Crystal record: BeCuGe2As4 (I-42m)

BeCuGe2As4 was modelled from BeZnGe2As4 (I-42m) by replacing Zn by Cu.

How was it computed?
The geometry is from r2SCAN (500 eV cutoff) under symmetry constraints. Values from PBEsol and the machine-learned potential PET-OMat-S follow a separate relaxation.

Computing times, on virtual CPUs of a shared AMD EPYC server
Method | k-points | One run
r2SCAN | 9×9×9 | 2.3 min on 1 CPU
PBEsol | 9×9×9 | 81 s on 1 CPU
r2SCAN+SOC | 9×9×9 | 3.2 min on 2 CPUs
HSE06 | 9×9×9 | 84 s on 16 CPUs
PET-OMat-S | n/a | under 1 s on 1 CPU
One run is the wall time to compute the 8-atom cell from scratch, at fixed geometry with those k-points, plus any analysis of its bands, orbitals and charges, which differs between methods.

The density of states is a broadened average over interpolated bands, and can be 20% or more from the value at the Fermi level itself.

Where are the atoms?
The crystal is tetragonal (I-42m). Its primitive cell in POSCAR format:
BeCuGe2As4
1.0
-2.7147 2.7147 5.5563
2.7147 -2.7147 5.5563
2.7147 2.7147 -5.5563
Be Cu Ge As
1 1 2 4
Direct
0 0 0
0.5 0.5 0
0.25 0.75 0.5
0.75 0.25 0.5
0.8714 0.357 0
0.643 0.643 0.5144
0.357 0.8714 0
0.1286 0.1286 0.4856

What is known of its stability?
At 0 K, r2SCAN finds no imaginary vibration at the zone centre.

What does the calculation predict?
Property | r2SCAN | PBEsol | PET-OMat-S
Formation energy (eV/atom) | −0.106 | −0.036 | −0.065
Volume per atom (Å³) | 20.47 | 20.26 | 21.13
Bulk modulus (GPa) | n/a | n/a | 66
Density of states at E_F (states/eV per atom) | 0.38 | 0.39 | n/a
Highest phonon at Γ (cm⁻¹) | 485 | 503 | 509

It has no band gap in r2SCAN. It has none in HSE06 either.